Relaxed structures: Fe8Pt

One point defect at a time was put into Fe8Pt: Pt-on-Fe antisite (next to 12 Fe and 2 Pt); Pt-on-Fe antisite (next to 13 Fe and 1 Pt). The perfect cell has 27 atoms. Its lattice was held, and the atoms relaxed.

Fe8Pt (I4/mmm), spin-polarized, relaxed in r2SCAN:
{"group": "I4/mmm", "cell": {"a": 8.726, "c": 2.897}, "sites": [["Fe", "8h", 0.1717, 0.1717, 0.5], ["Fe", "8i", 0, 0.3355, 0], ["Pt", "2a", 0, 0, 0]]}

A neutral Pt-on-Fe antisite (next to 12 Fe and 2 Pt) in Fe8Pt (I4/mmm), 27-atom cell, spin-polarized, relaxed in r2SCAN:
{"group": "Fmm2", "cell": {"a": 8.691, "b": 12.341, "c": 12.341}, "sites": [["Fe", "4a", 0, 0, 0.9939], ["Fe", "8c", 0, 0.1675, 0.8338], ["Fe", "8c", 0, 0.1689, 0.4999], ["Fe", "8c", 0, 0.17, 0.1669], ["Fe", "8d", 0.1661, 0, 0.8383], ["Fe", "8d", 0.1726, 0, 0.4984], ["Fe", "16e", 0.1654, 0.1727, 0.6662], ["Fe", "16e", 0.1655, 0.1685, 0.9987], ["Fe", "16e", 0.1693, 0.1698, 0.3335], ["Pt", "4a", 0, 0, 0.3441], ["Pt", "4a", 0, 0, 0.6671], ["Pt", "8d", 0.1701, 0, 0.1631]]}

A neutral Pt-on-Fe antisite (next to 12 Fe and 2 Pt) in Fe8Pt (I4/mmm), 27-atom cell, spin-polarized, relaxed in PBEsol:
{"group": "Fmm2", "cell": {"a": 8.584, "b": 12.113, "c": 12.113}, "sites": [["Fe", "4a", 0, 0, 0.991], ["Fe", "8c", 0, 0.1672, 0.834], ["Fe", "8c", 0, 0.1674, 0.4997], ["Fe", "8c", 0, 0.173, 0.1674], ["Fe", "8d", 0.1679, 0, 0.8395], ["Fe", "8d", 0.1748, 0, 0.4978], ["Fe", "16e", 0.1654, 0.1685, 0.9989], ["Fe", "16e", 0.1658, 0.1736, 0.6662], ["Fe", "16e", 0.1701, 0.1707, 0.3339], ["Pt", "4a", 0, 0, 0.3443], ["Pt", "4a", 0, 0, 0.6668], ["Pt", "8d", 0.1677, 0, 0.1626]]}

A neutral Pt-on-Fe antisite (next to 13 Fe and 1 Pt) in Fe8Pt (I4/mmm), 27-atom cell, spin-polarized, relaxed in r2SCAN:
{"group": "Imm2", "cell": {"a": 8.691, "b": 8.726, "c": 8.726}, "sites": [["Fe", "2b", 0, 0.5, 0.668], ["Fe", "4c", 0.1658, 0, 0.1679], ["Fe", "4c", 0.1667, 0, 0.4985], ["Fe", "4d", 0, 0.1636, 0.3345], ["Fe", "4d", 0, 0.1699, 0.0049], ["Fe", "4d", 0, 0.1712, 0.661], ["Fe", "8e", 0.1661, 0.329, 0.5048], ["Fe", "8e", 0.1688, 0.3239, 0.1644], ["Fe", "8e", 0.1694, 0.333, 0.8309], ["Pt", "2b", 0, 0.5, 0.333], ["Pt", "2b", 0, 0.5, 0.9998], ["Pt", "4c", 0.1667, 0, 0.8327]]}

A neutral Pt-on-Fe antisite (next to 13 Fe and 1 Pt) in Fe8Pt (I4/mmm), 27-atom cell, spin-polarized, relaxed in PBEsol:
{"group": "Imm2", "cell": {"a": 8.565, "b": 8.584, "c": 8.565}, "sites": [["Fe", "2a", 0, 0, 0.6646], ["Fe", "4c", 0.1633, 0.5, 0.499], ["Fe", "4c", 0.1726, 0.5, 0.1739], ["Fe", "4c", 0.1728, 0.5, 0.8267], ["Fe", "4d", 0, 0.3334, 0.3351], ["Fe", "4d", 0, 0.3346, 0.6653], ["Fe", "8e", 0.168, 0.1705, 0.5036], ["Fe", "8e", 0.1724, 0.1664, 0.8269], ["Fe", "8e", 0.1774, 0.1695, 0.1699], ["Pt", "2a", 0, 0, 0.3355], ["Pt", "2a", 0, 0, 0.9996], ["Pt", "4d", 0, 0.3343, 0.9996]]}
